Relaxed structures: In2GaAl2As5

In In2GaAl2As5, one As atom in 15 (next to 1 Al and 3 In) was replaced by Si or Se. All runs used one cell of 30 atoms, in which the atoms and the lattice relaxed.

In2GaAl2As5 (Cm), relaxed in PBE (GPAW):
{"group": "Cm", "cell": {"a": 7.24, "b": 4.182, "c": 17.259, "beta": 98.05}, "sites": [["Al", "2a", 0.1472, 0, 0.4412], ["Al", "2a", 0.3529, 0, 0.0582], ["As", "2a", 0.0047, 0, 0.0138], ["As", "2a", 0.0992, 0.5, 0.7991], ["As", "2a", 0.1954, 0, 0.5858], ["As", "2a", 0.299, 0.5, 0.3967], ["As", "2a", 0.4011, 0, 0.2033], ["Ga", "2a", 0.2501, 0.5, 0.2503], ["In", "2a", 0.0482, 0.5, 0.6441], ["In", "2a", 0.4522, 0.5, 0.8575]]}

Si substituting for As (next to 1 Al and 3 In) in In2GaAl2As5 (Cm), 1 in 15, spin-polarized, relaxed in PBE (GPAW):
30
Lattice="-0.005 7.2258 0.0042 6.2502 3.6085 0.0084 -2.1008 -1.2129 -17.137" pbc="T T T"
In -0.023 2.38 -14.706
In 4.163 2.403 -14.694
In 2.045 6.016 -14.701
As 2.071 1.196 -13.684
As -0.026 4.786 -13.682
As 4.126 4.81 -13.678
In 2.012 1.162 -11.03
In 4.227 4.774 -11.024
In -0.007 4.891 -11.028
Si -0.014 -0.008 -9.99
As 2.071 3.603 -10.05
As 4.151 7.218 -10.045
Al 0.003 0.002 -7.554
Al 2.082 3.611 -7.563
Al 4.163 7.223 -7.559
As -0.003 2.414 -6.785
As 4.162 2.403 -6.783
As 2.084 6.016 -6.781
Ga -0.005 2.416 -4.287
Ga 4.159 2.401 -4.284
Ga 2.085 6.014 -4.283
As 2.075 1.198 -3.483
As -0.007 4.821 -3.478
As 4.167 4.809 -3.474
Al 2.08 1.201 -1.003
Al -0.006 4.817 -0.998
Al 4.164 4.812 -0.994
As -0.003 -0.002 -0.237
As 2.077 3.607 -0.24
As 4.158 7.221 -0.235

Se substituting for As (next to 1 Al and 3 In) in In2GaAl2As5 (Cm), 1 in 15, relaxed in PBE (GPAW):
30
Lattice="0.0141 7.2754 -0.0034 6.3218 3.6499 -0.0068 -2.0933 -1.2086 -17.1059" pbc="T T T"
In 0.027 2.45 -14.696
In 4.215 2.433 -14.711
In 2.15 6.074 -14.7
As 2.117 1.222 -13.69
As 0.031 4.882 -13.698
As 4.258 4.861 -13.701
In 2.177 1.257 -11.055
In 0.007 4.752 -11.069
In 4.133 4.906 -11.073
Se -0.013 -0.007 -10.003
As 2.118 3.649 -9.978
As 4.233 7.285 -9.982
Al -0.002 -0.001 -7.468
Al 2.117 3.645 -7.487
Al 4.229 7.286 -7.491
As 0.013 2.427 -6.778
As 4.221 2.437 -6.783
As 2.122 6.073 -6.782
Ga 2.113 6.068 -4.25
Ga 0.004 2.422 -4.247
Ga 4.216 2.434 -4.249
As 2.105 1.215 -3.496
As 0.018 4.852 -3.499
As 4.225 4.865 -3.502
Al 2.112 1.219 -1.015
Al 0.013 4.852 -1.019
Al 4.222 4.861 -1.022
As 0.004 0.003 -0.266
As 2.118 3.649 -0.259
As 4.233 7.286 -0.263
